Relaxed structures from a DFT study of As on N's site in Ta3N5 (Cmcm)

They can include metastable forms and reference structures, such as a clean host or a free molecule. Learned potentials proposed many of the starting structures, and made any amorphous part.

A periodic cell (AsN49Ta30, charge +2), relaxed in DD-RSH-CAM:
80
Lattice="0 -10.2616 0 0 0 10.2984 -9.6807 -5.1308 0" pbc="T T T"
Ta -2.154 -6.616 0.495
Ta -3.812 -11.661 0.616
Ta -7.513 -11.502 0.575
Ta -5.872 -6.469 0.594
Ta -0.005 -1.391 0.646
N -7.768 -7.09 0.745
N -5.722 -12.251 0.769
N -3.968 -7.115 0.756
N -1.924 -2.072 0.762
N -7.261 -9.662 1.133
N -0.02 -9.711 1.143
N -3.888 -9.804 1.179
N -1.632 -4.741 1.196
N -5.861 -4.635 1.203
As -0.067 -5.736 1.805
N -7.84 -12.655 2.431
N -2.011 -7.797 2.549
Ta -0.095 -8.356 2.637
Ta -7.687 -8.256 2.558
Ta -3.916 -8.329 2.583
N -9.665 -7.546 2.559
N -5.831 -7.498 2.582
Ta -5.861 -3.125 2.56
Ta -1.944 -3.148 2.614
N -3.87 -2.517 2.575
N -7.74 -9.798 3.907
N -3.937 -9.836 3.928
N -5.843 -4.656 3.921
N -1.992 -4.698 3.917
N -9.636 -14.939 3.955
N -5.853 -12.263 4.347
N -3.875 -7.16 4.382
N -7.739 -7.134 4.397
N -1.939 -2.026 4.367
Ta -7.784 -11.651 4.544
Ta -3.902 -11.683 4.522
N -0.022 -7.183 4.481
Ta -1.949 -6.554 4.544
Ta -9.665 -6.545 4.533
Ta -5.801 -6.51 4.512
Ta -7.724 -8.897 5.731
Ta -5.826 -3.779 5.744
Ta -1.947 -3.783 5.743
Ta -9.678 -14.041 5.797
Ta -3.876 -8.934 5.754
N -7.744 -13.425 5.946
N -5.794 -8.294 5.92
N -1.948 -8.326 5.928
N -3.882 -3.178 5.907
N 0.001 -3.183 5.897
N -7.739 -10.753 6.343
N -1.928 -5.648 6.346
N -3.874 -10.789 6.352
N -5.776 -5.615 6.353
N -0.039 -0.524 6.364
N -5.819 -12.939 7.746
Ta -7.749 -12.25 7.723
Ta -3.879 -12.304 7.703
N -3.844 -7.868 7.731
N -7.725 -7.816 7.7
N -0.008 -7.834 7.721
Ta -9.659 -7.185 7.679
Ta -5.779 -7.141 7.687
Ta -1.942 -7.141 7.687
N -1.93 -2.777 7.724
N -9.659 -5.639 9.042
N -3.821 -10.775 9.059
N -7.818 -10.69 9.057
N -5.85 -5.589 9.058
N -2.114 -5.625 9.059
N -5.777 -8.251 9.488
N -9.664 -8.238 9.535
N -3.861 -3.185 9.539
Ta -9.643 -14.111 9.567
N -7.781 -13.328 9.595
Ta -3.91 -8.938 9.636
Ta -7.712 -8.831 9.633
N -1.88 -8.248 9.625
Ta -1.929 -3.749 9.607
Ta -5.82 -3.755 9.659

A periodic cell (AsN49Ta30, charge +1, net moment 1 μB), relaxed in DD-RSH-CAM:
80
Lattice="0 -10.2616 0 0 0 10.2984 -9.6807 -5.1308 0" pbc="T T T"
Ta -7.639 -11.674 0.588
Ta -3.826 -11.664 0.609
Ta -1.985 -6.674 0.558
Ta -9.676 -6.506 0.614
Ta -5.83 -6.513 0.601
N -5.779 -12.237 0.744
N -7.754 -7.129 0.737
N -3.895 -7.129 0.737
N -1.917 -2.053 0.75
N -9.651 -14.913 1.2
N -7.494 -9.768 1.178
N -3.856 -9.816 1.196
N -5.832 -4.66 1.201
N -1.918 -4.724 1.229
As -0.183 -5.237 1.965
N -7.802 -12.689 2.464
N -1.946 -7.698 2.513
Ta -3.89 -8.301 2.556
Ta -0.033 -8.316 2.562
Ta -7.74 -8.24 2.552
N -5.822 -7.562 2.557
N -9.669 -7.415 2.591
Ta -5.826 -3.135 2.557
Ta -1.925 -3.101 2.594
N -3.871 -2.474 2.553
N -9.67 -14.911 3.93
N -7.734 -9.798 3.923
N -3.893 -9.817 3.919
N -5.828 -4.665 3.912
N -2.038 -4.671 3.941
N -5.835 -12.267 4.34
N -3.868 -7.15 4.357
N -7.734 -7.133 4.384
N -0.009 -7.125 4.407
N -1.947 -2.003 4.379
Ta -3.892 -11.661 4.524
Ta -9.67 -6.522 4.513
Ta -5.799 -6.522 4.511
Ta -7.765 -11.646 4.553
Ta -1.946 -6.53 4.552
Ta -7.733 -8.894 5.744
Ta -3.87 -8.916 5.747
Ta -5.817 -3.782 5.742
Ta -9.677 -14.048 5.765
Ta -1.95 -3.775 5.75
N -7.74 -13.427 5.915
N -5.794 -8.297 5.904
N -1.934 -8.31 5.904
N -3.884 -3.168 5.912
N -0.001 -3.167 5.901
N -5.786 -5.626 6.346
N -7.742 -10.756 6.357
N -3.885 -10.771 6.352
N -9.679 -5.63 6.368
N -1.93 -5.639 6.356
N -9.676 -12.995 7.719
N -5.819 -12.964 7.736
Ta -7.748 -12.277 7.717
Ta -3.876 -12.298 7.711
N -7.731 -7.834 7.705
N -3.855 -7.848 7.717
Ta -9.655 -7.173 7.704
Ta -5.782 -7.156 7.698
Ta -1.916 -7.161 7.704
N -1.935 -2.748 7.73
N -7.835 -10.764 9.067
N -3.858 -10.78 9.064
N -1.879 -5.666 9.072
N -5.822 -5.621 9.06
N -0.019 -0.522 9.069
N -9.668 -8.332 9.516
N -5.796 -8.29 9.505
N -1.921 -8.311 9.543
N -3.859 -3.207 9.528
Ta -9.674 -14.072 9.608
N -7.767 -13.4 9.568
Ta -1.923 -3.791 9.6
Ta -7.729 -8.91 9.65
Ta -3.897 -8.927 9.65
Ta -5.807 -3.784 9.657

A periodic cell (AsN49Ta30), relaxed in DD-RSH-CAM:
80
Lattice="0 -10.2616 0 0 0 10.2984 -9.6807 -5.1308 0" pbc="T T T"
Ta -3.824 -11.672 0.609
Ta -7.639 -11.589 0.575
Ta -1.95 -6.704 0.592
Ta -9.679 -6.496 0.616
Ta -5.814 -6.493 0.594
N -7.749 -7.105 0.728
N -3.9 -7.136 0.74
N -5.768 -12.229 0.76
N -1.916 -2.058 0.755
N -7.313 -9.703 1.136
N -9.616 -14.914 1.211
N -3.873 -9.826 1.192
N -1.875 -4.742 1.222
N -5.83 -4.643 1.205
As -0.145 -5.422 1.916
N -7.818 -12.634 2.468
Ta -7.709 -8.261 2.523
Ta -0.06 -8.278 2.542
Ta -5.83 -3.11 2.545
Ta -3.908 -8.312 2.551
N -1.999 -7.799 2.556
N -9.66 -7.478 2.582
N -5.833 -7.514 2.565
Ta -1.908 -3.146 2.587
N -3.865 -2.499 2.562
N -9.673 -14.913 3.933
N -7.715 -9.796 3.92
N -3.933 -9.83 3.923
N -5.845 -4.654 3.911
N -2.051 -4.684 3.947
N -5.838 -12.264 4.343
N -3.881 -7.156 4.368
N -7.739 -7.132 4.389
N -0.019 -7.136 4.439
N -1.942 -2.014 4.374
Ta -3.886 -11.67 4.521
Ta -7.777 -11.649 4.545
Ta -9.669 -6.52 4.501
Ta -5.81 -6.509 4.504
Ta -1.952 -6.539 4.557
Ta -7.737 -8.893 5.733
Ta -3.878 -8.922 5.745
Ta -5.823 -3.772 5.736
Ta -1.952 -3.783 5.748
Ta -0.004 -8.923 5.756
N -7.746 -13.42 5.924
N -5.801 -8.293 5.91
N -1.943 -8.325 5.908
N -3.889 -3.171 5.914
N -0.006 -3.177 5.904
N -5.784 -5.613 6.344
N -7.749 -10.751 6.357
N -3.876 -10.779 6.354
N -1.94 -5.649 6.358
N -0.007 -0.508 6.367
N -9.678 -12.994 7.729
N -5.825 -12.95 7.741
Ta -7.76 -12.265 7.721
Ta -3.874 -12.3 7.716
N -7.732 -7.811 7.699
N -3.86 -7.846 7.707
Ta -9.664 -7.176 7.7
Ta -1.924 -7.164 7.716
Ta -5.782 -7.142 7.688
N -1.94 -2.757 7.728
N -3.86 -10.78 9.066
N -7.851 -10.726 9.063
N -1.894 -5.681 9.079
N -5.832 -5.595 9.057
N -0.041 -0.52 9.073
N -9.667 -8.327 9.517
N -5.78 -8.252 9.481
N -1.926 -8.331 9.54
N -3.859 -3.213 9.53
Ta -9.677 -14.068 9.62
N -7.776 -13.359 9.584
Ta -1.916 -3.809 9.614
Ta -7.711 -8.866 9.654
Ta -3.899 -8.92 9.657
Ta -5.817 -3.76 9.663
